Crystal record: Hf3TiPd12 (P-3m1)

This crystal was derived from TiPd3 (P63/mmc) by replacing 75% of the Ti by Zr in an ordered pattern, then replacing Zr by Hf.

How was it computed?
r2SCAN: meta-GGA DFT (our DFT code), gave the structure
HSE06: hybrid DFT (our DFT code), relaxed for itself
PBEsol: plane-wave DFT (our DFT code), relaxed for itself
SevenNet-0: machine-learned potential, relaxed for itself

Computing times, on virtual CPUs of a shared AMD EPYC server
Method | k-points | One run
r2SCAN (our DFT code) | 7×7×4 | 2 min on 1 CPU
r2SCAN (VASP) | 7×7×4 | not given
PBEsol (our DFT code) | 7×7×4 | 77 s on 1 CPU
r2SCAN+D3(BJ)-ATM (our DFT code) | 7×7×4 | 73 s on 2 CPUs
MS-PBEl (VASP) | 7×7×4 | not given
HSE03 (our DFT code) | 7×7×4 | 47 s on 16 CPUs
HSE06 (our DFT code) | 7×7×4 | 75 s on 16 CPUs
SevenNet-0 | n/a | under 1 s on 1 CPU
One run is the wall time to compute the 16-atom cell from scratch, at fixed geometry with those k-points, plus any analysis of its bands, orbitals and charges, which differs between methods.

HSE06 tends to make a metal's bands too wide and its moments too large, so a GGA is often nearer to measurement. The density of states is a broadened average over interpolated bands, and can be 20% or more from the value at the Fermi level itself.

Where are the atoms?
The crystal is trigonal (P-3m1). Its primitive cell in fractional coordinates:
a, b, c = 5.595, 5.595, 9.167 Å; α, β, γ = 90°, 90°, 120°
Hf 0 0 0
Hf 0.3333 0.6667 0.2508
Hf 0.6667 0.3333 0.7492
Ti 0 0 0.5
Pd 0.5 0 0
Pd 0.5 0.5 0.5
Pd 0 0.5 0
Pd 0.5 0 0.5
Pd 0.5 0.5 0
Pd 0 0.5 0.5
Pd 0.8322 0.6645 0.2527
Pd 0.1678 0.3355 0.7473
Pd 0.1678 0.8322 0.7473
Pd 0.8322 0.1678 0.2527
Pd 0.3355 0.1678 0.2527
Pd 0.6645 0.8322 0.7473

What is known of its stability?
At 0 K, PBEsol finds no imaginary vibration at the zone centre.

What does the calculation predict?
Property | r2SCAN | HSE06 | PBEsol | SevenNet-0
Formation energy (eV/atom) | −0.829 | −0.974 | −0.838 | −0.807
Volume per atom (Å³) | 15.53 | 15.52 | 15.24 | 15.99
Bulk modulus (GPa) | n/a | n/a | n/a | 172
Density of states within 0.4 eV of E_F (states/eV per atom) | 0.22 | 0.17 | 0.24 | n/a
Highest phonon at Γ (cm⁻¹) | n/a | n/a | 229 | 197

It has no band gap in r2SCAN. It has none in HSE03 or HSE06 either.